Relaxed structures: CdZn5S6

In CdZn5S6, one S atom in 12 (site 4 of 4) was replaced by Cl, Br or Te. All runs used one cell of 24 atoms, in which the atoms and the lattice relaxed.

CdZn5S6 (R3), relaxed in r2SCAN+D3(BJ)-ATM (our DFT code):
{"group": "R3", "cell": {"a": 6.67, "c": 18.916}, "sites": [["Cd", "3a", 0, 0, 0.8349], ["S", "3a", 0, 0, 0.0391], ["S", "3a", 0, 0, 0.3776], ["S", "3a", 0, 0, 0.7024], ["S", "9b", 0.0034, 0.6461, 0.877], ["Zn", "3a", 0, 0, 0.1631], ["Zn", "3a", 0, 0, 0.5014], ["Zn", "9b", 0.0011, 0.6722, 0.3335]]}

CdZn5S6 (R3), relaxed in PBEsol+D3(BJ) (SIESTA):
{"group": "R3", "cell": {"a": 6.586, "c": 18.655}, "sites": [["Cd", "3a", 0, 0, 0.8339], ["S", "3a", 0, 0, 0.0384], ["S", "3a", 0, 0, 0.3786], ["S", "3a", 0, 0, 0.7015], ["S", "9b", 0.0047, 0.648, 0.8771], ["Zn", "3a", 0, 0, 0.1623], ["Zn", "3a", 0, 0, 0.5027], ["Zn", "9b", 0.0066, 0.6668, 0.0004]]}

Cl substituting for S (site 4 of 4) in CdZn5S6 (R3), 1 in 12, relaxed in r2SCAN (our DFT code) (doubtful):
24
Lattice="3.394 5.8786 0 3.394 -5.8786 0 0 -3.9191 -12.7078" pbc="T T T"
S 4.379 -3.881 -10.364
S 1.237 -1.851 -10.364
S 4.566 -0.146 -10.364
Zn 3.394 -5.879 -9.849
Cd 3.394 1.96 -9.619
Zn 3.394 -1.96 -9.5
Cl 3.394 -5.879 -7.182
S 3.394 -1.96 -7.11
S 3.394 1.96 -7.065
Zn 4.607 -3.791 -6.273
Zn 1.202 -2.094 -6.273
Zn 4.374 0.006 -6.273
S 4.589 -4.057 -3.976
S 0.98 -1.946 -3.976
S 4.613 0.124 -3.976
Cd 3.394 -1.96 -3.16
Zn 3.394 1.96 -3.167
Zn 3.394 -5.879 -3.107
S 3.394 1.96 -0.821
S 3.394 -5.879 -0.743
S 3.394 -1.96 -0.64
Zn 4.51 0.032 -0.034
Zn 1.167 1.956 -0.034
Zn 4.505 3.89 -0.034

Cl substituting for S (site 4 of 4) in CdZn5S6 (R3), 1 in 12, relaxed in PBEsol (our DFT code):
24
Lattice="3.3669 5.8316 0 3.3669 -5.8316 0 0 -3.8878 -12.5595" pbc="T T T"
S 4.349 -3.852 -10.24
S 1.223 -1.84 -10.24
S 4.528 -0.139 -10.24
Zn 3.367 -5.832 -9.681
Cd 3.367 1.944 -9.507
Zn 3.367 -1.944 -9.385
Cl 3.367 -5.832 -7.092
S 3.367 -1.944 -7.023
S 3.367 1.944 -6.984
Zn 4.568 -3.761 -6.213
Zn 1.192 -2.076 -6.213
Zn 4.34 0.005 -6.213
S 4.549 -4.015 -3.931
S 0.983 -1.932 -3.931
S 4.569 0.115 -3.931
Zn 3.367 -5.832 -3.082
Cd 3.367 -1.944 -3.124
Zn 3.367 1.944 -3.134
S 3.367 1.944 -0.811
S 3.367 -5.832 -0.737
S 3.367 -1.944 -0.632
Zn 4.477 0.032 -0.038
Zn 1.156 1.938 -0.038
Zn 4.468 3.861 -0.038

Cl substituting for S (site 4 of 4) in CdZn5S6 (R3), 1 in 12, relaxed in r2SCAN+D3(BJ)-ATM (our DFT code):
24
Lattice="3.3773 5.8496 0 3.3773 -5.8496 0 0 -3.8997 -12.5939" pbc="T T T"
S 4.353 -3.865 -10.264
S 1.231 -1.837 -10.264
S 4.548 -0.147 -10.264
Zn 3.377 -5.85 -9.703
Cd 3.377 1.95 -9.542
Zn 3.377 -1.95 -9.404
Cl 3.377 -5.85 -7.111
S 3.377 -1.95 -7.035
S 3.377 1.95 -7.004
Zn 4.587 -3.77 -6.232
Zn 1.196 -2.088 -6.232
Zn 4.349 0.008 -6.232
S 4.566 -4.033 -3.947
S 0.979 -1.937 -3.947
S 4.587 0.121 -3.947
Zn 3.377 -5.85 -3.089
Cd 3.377 -1.95 -3.142
Zn 3.377 1.95 -3.145
S 3.377 1.95 -0.815
S 3.377 -5.85 -0.735
S 3.377 -1.95 -0.636
Zn 4.488 0.032 -0.033
Zn 1.161 1.947 -0.033
Zn 4.483 3.871 -0.033

Cl substituting for S (site 4 of 4) in CdZn5S6 (R3), 1 in 12, relaxed in HSE06 (our DFT code):
24
Lattice="3.4057 5.8988 0 3.4057 -5.8988 0 0 -3.9325 -12.8752" pbc="T T T"
S 4.417 -3.896 -10.516
S 1.229 -1.877 -10.516
S 4.571 -0.126 -10.516
Zn 3.406 -5.899 -9.965
Cd 3.406 1.966 -9.693
Zn 3.406 -1.966 -9.63
Cl 3.406 -5.899 -7.302
S 3.406 -1.966 -7.223
S 3.406 1.966 -7.15
Zn 4.614 -3.805 -6.35
Zn 1.209 -2.093 -6.35
Zn 4.394 -0.001 -6.35
S 4.597 -4.054 -4.025
S 1.002 -1.954 -4.025
S 4.618 0.11 -4.025
Zn 3.406 -5.899 -3.161
Cd 3.406 -1.966 -3.185
Zn 3.406 1.966 -3.208
S 3.406 -5.899 -0.775
S 3.406 1.966 -0.837
S 3.406 -1.966 -0.657
Zn 4.532 0.033 -0.024
Zn 1.169 1.957 -0.024
Zn 4.517 3.908 -0.024

Cl substituting for S (site 4 of 4) in CdZn5S6 (R3), 1 in 12, relaxed in PBEsol+D3(BJ) (SIESTA):
24
Lattice="3.3457 5.7949 0 3.3457 -5.7949 0 0 -3.8632 -12.3301" pbc="T T T"
S 4.313 -3.826 -10.039
S 1.221 -1.822 -10.039
S 4.502 -0.147 -10.039
Zn 3.346 -5.795 -9.496
Cd 3.346 1.932 -9.368
Zn 3.346 -1.932 -9.209
Cl 3.346 -5.795 -6.972
S 3.346 -1.932 -6.881
S 3.346 1.932 -6.867
Zn 4.527 -3.762 -6.12
Zn 1.17 -2.039 -6.12
Zn 4.34 0.006 -6.12
S 4.514 -4.004 -3.853
S 0.967 -1.907 -3.853
S 4.556 0.117 -3.853
Cd 3.346 -1.932 -3.078
Zn 3.346 1.932 -3.105
Zn 3.346 -5.795 -2.993
S 3.346 1.932 -0.798
S 3.346 -5.795 -0.678
S 3.346 -1.932 -0.603
Zn 4.441 0.037 -0.045
Zn 1.157 1.931 -0.045
Zn 4.439 3.827 -0.045

Br substituting for S (site 4 of 4) in CdZn5S6 (R3), 1 in 12, relaxed in r2SCAN (our DFT code):
24
Lattice="3.4127 5.911 0 3.4127 -5.911 0 0 -3.9407 -12.7001" pbc="T T T"
S 4.409 -3.894 -10.367
S 1.249 -1.871 -10.367
S 4.58 -0.146 -10.367
Zn 3.413 -5.911 -9.961
Cd 3.413 1.97 -9.633
Zn 3.413 -1.97 -9.514
Br 3.413 -5.911 -7.169
S 3.413 -1.97 -7.097
S 3.413 1.97 -7.059
Zn 4.667 -3.751 -6.229
Zn 1.243 -2.166 -6.229
Zn 4.328 0.007 -6.229
S 4.622 -4.073 -3.948
S 0.987 -1.966 -3.948
S 4.629 0.128 -3.948
Zn 3.413 -5.911 -3.121
Cd 3.413 -1.97 -3.148
Zn 3.413 1.97 -3.149
S 3.413 -5.911 -0.75
S 3.413 1.97 -0.809
S 3.413 -1.97 -0.625
Zn 4.541 0.036 -0.053
Zn 1.173 1.96 -0.053
Zn 4.524 3.915 -0.053

Br substituting for S (site 4 of 4) in CdZn5S6 (R3), 1 in 12, relaxed in PBEsol (our DFT code):
24
Lattice="3.3862 5.865 0 3.3862 -5.865 0 0 -3.91 -12.5808" pbc="T T T"
S 4.382 -3.864 -10.267
S 1.235 -1.863 -10.267
S 4.541 -0.138 -10.267
Zn 3.386 -5.865 -9.826
Cd 3.386 1.955 -9.536
Zn 3.386 -1.955 -9.421
Br 3.386 -5.865 -7.102
S 3.386 -1.955 -7.035
S 3.386 1.955 -6.996
Zn 4.627 -3.725 -6.182
Zn 1.233 -2.145 -6.182
Zn 4.299 0.004 -6.182
S 4.581 -4.032 -3.912
S 0.99 -1.951 -3.912
S 4.587 0.118 -3.912
Zn 3.386 -5.865 -3.1
Cd 3.386 -1.955 -3.117
Zn 3.386 1.955 -3.126
S 3.386 1.955 -0.801
S 3.386 -5.865 -0.747
S 3.386 -1.955 -0.617
Zn 4.509 0.036 -0.053
Zn 1.163 1.943 -0.053
Zn 4.487 3.887 -0.053

Br substituting for S (site 4 of 4) in CdZn5S6 (R3), 1 in 12, relaxed in r2SCAN+D3(BJ)-ATM (our DFT code):
24
Lattice="3.3984 5.8862 0 3.3984 -5.8862 0 0 -3.9241 -12.6121" pbc="T T T"
S 4.388 -3.878 -10.289
S 1.244 -1.861 -10.289
S 4.563 -0.147 -10.289
Zn 3.398 -5.886 -9.854
Cd 3.398 1.962 -9.572
Zn 3.398 -1.962 -9.438
Br 3.398 -5.886 -7.118
S 3.398 -1.962 -7.045
S 3.398 1.962 -7.014
Zn 4.649 -3.735 -6.198
Zn 1.237 -2.159 -6.198
Zn 4.309 0.008 -6.198
S 4.601 -4.054 -3.926
S 0.985 -1.958 -3.926
S 4.609 0.125 -3.926
Zn 3.398 -5.886 -3.103
Cd 3.398 -1.962 -3.134
Zn 3.398 1.962 -3.133
S 3.398 1.962 -0.804
S 3.398 -5.886 -0.742
S 3.398 -1.962 -0.62
Zn 4.522 0.036 -0.051
Zn 1.168 1.952 -0.051
Zn 4.505 3.898 -0.051

Br substituting for S (site 4 of 4) in CdZn5S6 (R3), 1 in 12, relaxed in HSE06 (our DFT code):
24
Lattice="3.4163 5.9172 0 3.4163 -5.9172 0 0 -3.9448 -12.9341" pbc="T T T"
S 4.437 -3.901 -10.583
S 1.235 -1.892 -10.583
S 4.576 -0.124 -10.583
Zn 3.416 -5.917 -10.101
Zn 3.416 -1.972 -9.693
Cd 3.416 1.972 -9.745
Br 3.416 -5.917 -7.334
S 3.416 -1.972 -7.259
S 3.416 1.972 -7.184
Zn 4.663 -3.753 -6.34
Zn 1.251 -2.161 -6.34
Zn 4.335 -0.003 -6.34
S 4.617 -4.057 -4.026
S 1.011 -1.97 -4.026
S 4.621 0.11 -4.026
Zn 3.416 -5.917 -3.186
Cd 3.416 -1.972 -3.175
Zn 3.416 1.972 -3.204
S 3.416 -5.917 -0.793
S 3.416 1.972 -0.838
S 3.416 -1.972 -0.649
Zn 4.553 0.038 -0.033
Zn 1.172 1.955 -0.033
Zn 4.524 3.924 -0.033

Br substituting for S (site 4 of 4) in CdZn5S6 (R3), 1 in 12, relaxed in PBEsol+D3(BJ) (SIESTA):
24
Lattice="3.3622 5.8236 0 3.3622 -5.8236 0 0 -3.8824 -12.3987" pbc="T T T"
S 4.345 -3.835 -10.115
S 1.231 -1.845 -10.115
S 4.511 -0.143 -10.115
Zn 3.362 -5.824 -9.671
Cd 3.362 1.941 -9.429
Zn 3.362 -1.941 -9.289
Br 3.362 -5.824 -7.005
S 3.362 -1.941 -6.938
S 3.362 1.941 -6.912
Zn 4.586 -3.712 -6.104
Zn 1.216 -2.115 -6.104
Zn 4.284 0.004 -6.104
S 4.546 -4.018 -3.847
S 0.972 -1.928 -3.847
S 4.569 0.122 -3.847
Cd 3.362 -1.941 -3.077
Zn 3.362 1.941 -3.091
Zn 3.362 -5.824 -3.024
S 3.362 1.941 -0.786
S 3.362 -5.824 -0.702
S 3.362 -1.941 -0.592
Zn 4.473 0.037 -0.058
Zn 1.158 1.931 -0.058
Zn 4.456 3.855 -0.058

Te substituting for S (site 4 of 4) in CdZn5S6 (R3), 1 in 12, relaxed in r2SCAN (our DFT code):
24
Lattice="3.3811 5.8563 0 3.3811 -5.8563 0 0 -3.9042 -12.8168" pbc="T T T"
S 4.394 -3.855 -10.509
S 1.227 -1.878 -10.509
S 4.522 -0.123 -10.509
Zn 3.381 -5.856 -9.883
Zn 3.381 -1.952 -9.586
Cd 3.381 1.952 -9.609
Te 3.381 -5.856 -7.28
S 3.381 -1.952 -7.182
S 3.381 1.952 -7.078
Zn 4.577 -3.772 -6.319
Zn 1.207 -2.078 -6.319
Zn 4.359 -0.006 -6.319
S 4.577 -4.005 -3.989
S 1.005 -1.961 -3.989
S 4.562 0.11 -3.989
Zn 3.381 -5.856 -3.192
Zn 3.381 1.952 -3.183
Cd 3.381 -1.952 -3.141
S 3.381 -5.856 -0.81
S 3.381 1.952 -0.843
S 3.381 -1.952 -0.633
Zn 4.511 0.043 -0.031
Zn 1.163 1.928 -0.031
Zn 4.469 3.885 -0.031

Te substituting for S (site 4 of 4) in CdZn5S6 (R3), 1 in 12, relaxed in PBEsol (our DFT code):
24
Lattice="3.3572 5.8149 0 3.3572 -5.8149 0 0 -3.8766 -12.7285" pbc="T T T"
S 4.368 -3.827 -10.435
S 1.216 -1.87 -10.435
S 4.487 -0.118 -10.435
Zn 3.357 -5.815 -9.818
Zn 3.357 -1.938 -9.517
Cd 3.357 1.938 -9.541
Te 3.357 -5.815 -7.231
S 3.357 -1.938 -7.138
S 3.357 1.938 -7.033
Zn 4.544 -3.742 -6.276
Zn 1.201 -2.065 -6.276
Zn 4.326 -0.008 -6.276
S 4.542 -3.972 -3.961
S 1.004 -1.947 -3.961
S 4.526 0.104 -3.961
Zn 3.357 -5.815 -3.173
Zn 3.357 1.938 -3.161
Cd 3.357 -1.938 -3.112
S 3.357 -5.815 -0.809
S 3.357 1.938 -0.836
S 3.357 -1.938 -0.623
Zn 4.483 0.044 -0.032
Zn 1.154 1.911 -0.032
Zn 4.435 3.86 -0.032

Te substituting for S (site 4 of 4) in CdZn5S6 (R3), 1 in 12, relaxed in r2SCAN+D3(BJ)-ATM (our DFT code):
24
Lattice="3.3679 5.8334 0 3.3679 -5.8334 0 0 -3.8889 -12.7723" pbc="T T T"
S 4.377 -3.838 -10.473
S 1.223 -1.872 -10.473
S 4.503 -0.123 -10.473
Zn 3.368 -5.833 -9.851
Cd 3.368 1.944 -9.575
Zn 3.368 -1.944 -9.549
Te 3.368 -5.833 -7.258
S 3.368 -1.944 -7.158
S 3.368 1.944 -7.054
Zn 4.559 -3.757 -6.297
Zn 1.203 -2.069 -6.297
Zn 4.342 -0.007 -6.297
S 4.558 -3.99 -3.975
S 1.001 -1.952 -3.975
S 4.544 0.109 -3.975
Zn 3.368 -5.833 -3.179
Zn 3.368 1.944 -3.173
Cd 3.368 -1.944 -3.129
S 3.368 -5.833 -0.807
S 3.368 1.944 -0.841
S 3.368 -1.944 -0.629
Zn 4.495 0.044 -0.031
Zn 1.159 1.919 -0.031
Zn 4.451 3.87 -0.031

Te substituting for S (site 4 of 4) in CdZn5S6 (R3), 1 in 12, relaxed in HSE06 (our DFT code):
24
Lattice="3.402 5.8924 0 3.402 -5.8924 0 0 -3.9283 -12.8736" pbc="T T T"
S 4.431 -3.882 -10.55
S 1.227 -1.897 -10.55
S 4.548 -0.114 -10.55
Zn 3.402 -5.892 -9.922
Cd 3.402 1.964 -9.656
Zn 3.402 -1.964 -9.637
Te 3.402 -5.892 -7.304
S 3.402 -1.964 -7.217
S 3.402 1.964 -7.119
Zn 4.607 -3.794 -6.35
Zn 1.214 -2.093 -6.35
Zn 4.385 -0.005 -6.35
S 4.601 -4.02 -4.002
S 1.022 -1.974 -4.002
S 4.583 0.102 -4.002
Zn 3.402 -5.892 -3.214
Cd 3.402 -1.964 -3.155
Zn 3.402 1.964 -3.197
S 3.402 -5.892 -0.815
S 3.402 1.964 -0.84
S 3.402 -1.964 -0.642
Zn 4.54 0.041 -0.031
Zn 1.167 1.94 -0.031
Zn 4.499 3.912 -0.031

Te substituting for S (site 4 of 4) in CdZn5S6 (R3), 1 in 12, relaxed in PBEsol+D3(BJ) (SIESTA):
24
Lattice="3.3246 5.7583 0 3.3246 -5.7583 0 0 -3.8389 -12.587" pbc="T T T"
S 4.332 -3.783 -10.322
S 1.207 -1.861 -10.322
S 4.434 -0.115 -10.322
Zn 3.325 -5.758 -9.74
Zn 3.325 -1.919 -9.411
Cd 3.325 1.919 -9.426
Te 3.325 -5.758 -7.154
S 3.325 -1.919 -7.072
S 3.325 1.919 -6.949
Zn 4.504 -3.683 -6.201
Zn 1.208 -2.059 -6.201
Zn 4.262 -0.017 -6.201
S 4.491 -3.928 -3.914
S 1.002 -1.926 -3.914
S 4.48 0.095 -3.914
Zn 3.325 -5.758 -3.142
Zn 3.325 1.919 -3.137
Cd 3.325 -1.919 -3.045
S 3.325 -5.758 -0.808
S 3.325 1.919 -0.833
S 3.325 -1.919 -0.58
Zn 4.448 0.054 -0.039
Zn 1.147 1.88 -0.039
Zn 4.379 3.825 -0.039
